Crystal record: Ca2CdAsBi (Cmc21)

The starting structure is a calculated one, made by putting other elements into a structure from the Materials Project or the Crystallography Open Database and relaxing it with the learned potential PET-OMat.

HSE06: hybrid DFT (our DFT code), gave the structure
r2SCAN: meta-GGA DFT (our DFT code), relaxed for itself
HISS+SOC: hybrid DFT (our DFT code), at the HSE06 geometry

Computing times, on virtual CPUs of a shared AMD EPYC server
Method | k-points | One run
HSE06 (our DFT code) | 6×6×4 | 1.8 min on 8 CPUs
HSE06 (VASP) | 4×4×2 | not given
r2SCAN (our DFT code) | 6×6×4 | 1.9 min on 2 CPUs
HISS+SOC (our DFT code) | 4×4×2 | 5.3 min on 8 CPUs
One run is the wall time to compute the 10-atom cell from scratch, at fixed geometry with those k-points, plus any analysis of its bands, orbitals and charges, which differs between methods. Semilocal runs correct the energies, forces and stresses of HSE06 (VASP) for a coarse k-mesh, and a single run's time leaves them out.

HISS is a doubly range-separated hybrid on PBE, with exact exchange only at middle range.

The crystal is orthorhombic (Cmc21). Its primitive cell in extended XYZ format, in Å:
10
Lattice="2.2474 -8.3146 0 2.2474 8.3146 0 0 0 7.7239" pbc="T T T"
Ca 2.247 -7.709 3.875
Ca 2.247 7.709 0.013
Ca 2.247 -4.707 6.926
Ca 2.247 4.707 3.064
As 2.247 -5.36 2.111
As 2.247 5.36 5.973
Cd 2.247 -1.615 5.23
Cd 2.247 1.615 1.369
Bi 2.247 -1.272 2.249
Bi 2.247 1.272 6.111

Property | HSE06 | r2SCAN | HISS+SOC
Band gap (eV) | 0.86 | 0.73 | 0.75
Formation energy (eV/atom) | −0.907 | −0.961 | n/a
Volume per atom (Å³) | 28.87 | 28.67 | n/a
Harmonic-mean electron mass (m_e) | n/a | 0.110 | n/a
Harmonic-mean hole mass (m_e) | n/a | 0.30 | n/a

In HSE06 the gap is direct; the valence edge is mainly As p and Bi p. vdW-DF3-opt1 typically makes a semiconductor's gap 1.2 eV too narrow. VdW-DF3-opt1 in the program Quantum ESPRESSO disagrees on the band gap, giving 0.24 eV. Local-orbital LDA in the program CP2K disagrees on the band gap, giving 0.28 eV. r2SCAN+D4 in our DFT code has no result, as its dispersion term jumps near this geometry.

At 0 K, PBEsol in our DFT code finds no imaginary vibration at the zone centre.